Relaxed structures: Rb2Mo3As3

One point defect at a time was put into Rb2Mo3As3: Mo-on-As antisite (site 1 of 2); Rb vacancy (site 1 of 2); Mo vacancy (site 2 of 2). The perfect cell has 32 atoms. Its lattice was held, and the atoms relaxed.

Rb2Mo3As3 (P-6m2), relaxed in r2SCAN:
{"group": "P-6m2", "cell": {"a": 10.499, "c": 4.445}, "sites": [["As", "3j", 0.0003, 0.5002, 0], ["As", "3k", 0.1651, 0.3303, 0.5], ["Mo", "3j", 0.243, 0.486, 0], ["Mo", "3k", 0.1621, 0.5811, 0.5], ["Rb", "1a", 0, 0, 0], ["Rb", "3k", 0.4094, 0.2047, 0.5]]}

Rb2Mo3As3 (P-6m2), relaxed in PBEsol:
{"group": "P-6m2", "cell": {"a": 10.37, "c": 4.424}, "sites": [["As", "3j", 0.5008, 0.0017, 0], ["As", "3k", 0.1645, 0.3291, 0.5], ["Mo", "3j", 0.2426, 0.4852, 0], ["Mo", "3k", 0.1597, 0.5799, 0.5], ["Rb", "1a", 0, 0, 0], ["Rb", "3k", 0.409, 0.2045, 0.5]]}

A neutral Mo-on-As antisite (site 1 of 2) in Rb2Mo3As3 (P-6m2), 32-atom cell, relaxed in r2SCAN:
{"group": "Amm2", "cell": {"a": 8.89, "b": 10.499, "c": 18.185}, "sites": [["As", "2b", 0.5, 0, 0.4983], ["As", "4c", 0.2531, 0, 0.8339], ["As", "4d", 0, 0.248, 0.2583], ["As", "4e", 0.5, 0.2459, 0.2463], ["As", "8f", 0.2487, 0.2491, 0.0809], ["Mo", "2a", 0, 0, 0.5229], ["Mo", "2a", 0, 0, 0.754], ["Mo", "2b", 0.5, 0, 0.75], ["Mo", "4c", 0.2551, 0, 0.5792], ["Mo", "4d", 0, 0.1444, 0.6283], ["Mo", "4e", 0.5, 0.1366, 0.62], ["Mo", "8f", 0.252, 0.1296, 0.7103], ["Rb", "2a", 0, 0, 0.9927], ["Rb", "2b", 0.5, 0, 0.9998], ["Rb", "4c", 0.2431, 0, 0.2022], ["Rb", "8f", 0.2638, 0.1996, 0.3953]]}

A neutral Mo-on-As antisite (site 1 of 2) in Rb2Mo3As3 (P-6m2), 32-atom cell, relaxed in PBEsol:
{"group": "Amm2", "cell": {"a": 8.848, "b": 10.37, "c": 17.962}, "sites": [["As", "2b", 0.5, 0, 0.5028], ["As", "4c", 0.2513, 0, 0.1654], ["As", "4d", 0, 0.2469, 0.7422], ["As", "4e", 0.5, 0.2454, 0.7524], ["As", "8f", 0.2507, 0.2481, 0.9188], ["Mo", "2a", 0, 0, 0.2462], ["Mo", "2a", 0, 0, 0.4801], ["Mo", "2b", 0.5, 0, 0.2479], ["Mo", "4c", 0.2531, 0, 0.4234], ["Mo", "4d", 0, 0.1451, 0.3734], ["Mo", "4e", 0.5, 0.1356, 0.3793], ["Mo", "8f", 0.2517, 0.1308, 0.2895], ["Rb", "2a", 0, 0, 0.0062], ["Rb", "2b", 0.5, 0, 0.9999], ["Rb", "4c", 0.2441, 0, 0.7972], ["Rb", "8f", 0.2623, 0.1998, 0.6042]]}

A neutral Rb vacancy (site 1 of 2) in Rb2Mo3As3 (P-6m2), 32-atom cell, relaxed in r2SCAN:
{"group": "P-6m2", "cell": {"a": 10.499, "c": 8.89}, "sites": [["As", "3j", 0.0019, 0.501, 0], ["As", "3k", 0.0009, 0.5004, 0.5], ["As", "6n", 0.1661, 0.3321, 0.2508], ["Mo", "3j", 0.2417, 0.4834, 0], ["Mo", "3k", 0.242, 0.484, 0.5], ["Mo", "6n", 0.1626, 0.5813, 0.25], ["Rb", "1b", 0, 0, 0.5], ["Rb", "6n", 0.399, 0.1995, 0.2415]]}

A neutral Rb vacancy (site 1 of 2) in Rb2Mo3As3 (P-6m2), 32-atom cell, relaxed in PBEsol:
{"group": "P-6m2", "cell": {"a": 10.37, "c": 8.848}, "sites": [["As", "3j", 0.5002, 0.0004, 0], ["As", "3k", 0.5007, 0.0014, 0.5], ["As", "6n", 0.1654, 0.3308, 0.2505], ["Mo", "3j", 0.2416, 0.4833, 0], ["Mo", "3k", 0.2418, 0.4836, 0.5], ["Mo", "6n", 0.1599, 0.58, 0.2501], ["Rb", "1b", 0, 0, 0.5], ["Rb", "6n", 0.399, 0.1995, 0.2416]]}

A neutral Mo vacancy (site 2 of 2) in Rb2Mo3As3 (P-6m2), 32-atom cell, relaxed in r2SCAN:
31
Lattice="0 0 -8.8905 5.2496 -9.0926 0 -5.2496 -9.0926 0" pbc="T T T"
As -0.028 -8.995 -8.811
Mo -0.032 -4.769 -8.776
Rb 0.091 -14.46 -6.668
Rb 2.019 -10.978 -6.668
Rb -2.053 -10.848 -6.668
As 2.644 -7.598 -6.668
As -2.589 -7.445 -6.668
Mo 0.012 -7.233 -6.668
Mo 1.584 -5.163 -6.668
As -0.087 -3.159 -6.668
Mo -0.032 -4.769 -4.56
As -0.028 -8.995 -4.526
As 2.586 -13.668 -4.392
As -2.631 -13.61 -4.404
Mo -1.599 -6.884 -4.441
Mo 1.474 -6.891 -4.424
Rb -0.052 -0.16 -4.44
Rb 0.018 -14.517 -2.223
Rb -2.005 -10.895 -2.223
Rb 1.993 -10.938 -2.223
As -2.643 -7.581 -2.223
As 2.662 -7.597 -2.223
Mo 0.001 -7.521 -2.223
Mo -1.338 -5.202 -2.223
Mo 1.406 -5.228 -2.223
As -0.003 -3.017 -2.223
As 2.586 -13.668 -0.054
As -2.631 -13.61 -0.041
Mo -1.599 -6.884 -0.005
Mo 1.474 -6.891 -0.022
Rb -0.052 -0.16 -0.005

A neutral Mo vacancy (site 2 of 2) in Rb2Mo3As3 (P-6m2), 32-atom cell, relaxed in PBEsol:
31
Lattice="0 0 -8.8482 5.1852 -8.981 0 -5.1852 -8.981 0" pbc="T T T"
As -0.022 -8.91 -8.755
Mo -0.025 -4.679 -8.749
Rb 0.07 -14.267 -6.636
Rb 1.959 -10.823 -6.636
Rb -2.062 -10.696 -6.636
As 2.621 -7.506 -6.636
As -2.573 -7.323 -6.636
Mo 0.002 -7.151 -6.636
Mo 1.573 -5.08 -6.636
As -0.148 -3.145 -6.636
As -0.022 -8.91 -4.518
Mo -0.025 -4.679 -4.524
As 2.559 -13.486 -4.406
As -2.576 -13.435 -4.377
Mo -1.571 -6.808 -4.411
Mo 1.464 -6.811 -4.413
Rb -0.07 -0.14 -4.41
Rb 0.031 -14.341 -2.212
Rb -1.969 -10.766 -2.212
Rb 1.978 -10.813 -2.212
As -2.617 -7.505 -2.212
Mo 0.009 -7.477 -2.212
As 2.644 -7.518 -2.212
Mo -1.326 -5.163 -2.212
Mo 1.411 -5.172 -2.212
As 0.011 -2.989 -2.212
As 2.559 -13.486 -0.019
As -2.576 -13.435 -0.047
Mo -1.571 -6.808 -0.014
Mo 1.464 -6.811 -0.012
Rb -0.07 -0.14 -0.015
